Crystal record: Fe2CoPdB2 (Pma2)

This crystal was derived from Fe2CoNiB2 (Pma2; itself made from Fe2B by substitution) by replacing Ni by Pd.

How was it computed?
The geometry is from PBEsol (VASP, 520 eV cutoff) under symmetry constraints. Values from the machine-learned potential PET-OMat-S follow a separate relaxation.

Computing times, on virtual CPUs of a shared server
Method | k-points | One run
PBEsol (VASP) | 8×7×7 | 3.8 min on 8 CPUs
PET-OMat-S | n/a | under 1 s on 1 CPU
One run is the wall time to compute the 12-atom cell from scratch, at fixed geometry with those k-points, plus any analysis of its bands, orbitals and charges, which differs between methods.

A machine-learned potential finds that this structure, once disturbed, distorts and gains at least 7 meV per atom. The density of states is a broadened average over interpolated bands, and can be 20% or more from the value at the Fermi level itself. The spins were started parallel, and another order may lie lower.

What does the calculation predict?
Property | PBEsol | PET-OMat-S
Formation energy (eV/atom) | −0.208 | −0.146
Spin moment per atom (μB) | 0.82 | n/a
Volume per atom (Å³) | 9.40 | 9.75
Density of states within 0.4 eV of E_F (states/eV per atom) | 0.79 | n/a

It has no band gap in PBEsol, and the states at the Fermi level are mainly Fe d and Co d. Local-orbital PBE in the program CP2K has no result, as it didn't converge within the allowed steps.

What is known of its stability?
At 0 K, PET-OMat-S finds it unstable, with imaginary vibration at the zone centre (down to 161i cm⁻¹).

Where are the atoms?
data_Fe2CoPdB2
_symmetry_space_group_name_H-M 'Pma2'
_symmetry_Int_Tables_number 28
_cell_length_a 4.359
_cell_length_b 5.096
_cell_length_c 5.077
_cell_angle_alpha 90
_cell_angle_beta 90
_cell_angle_gamma 90
loop_
_atom_site_label
_atom_site_fract_x
_atom_site_fract_y
_atom_site_fract_z
B1 0 0 0.0145
B2 0 0.5 0.4745
Fe1 0.75 0.1557 0.6572
Fe2 0.25 0.1692 0.3353
Co1 0.25 0.6873 0.182
Pd1 0.25 0.3371 0.8366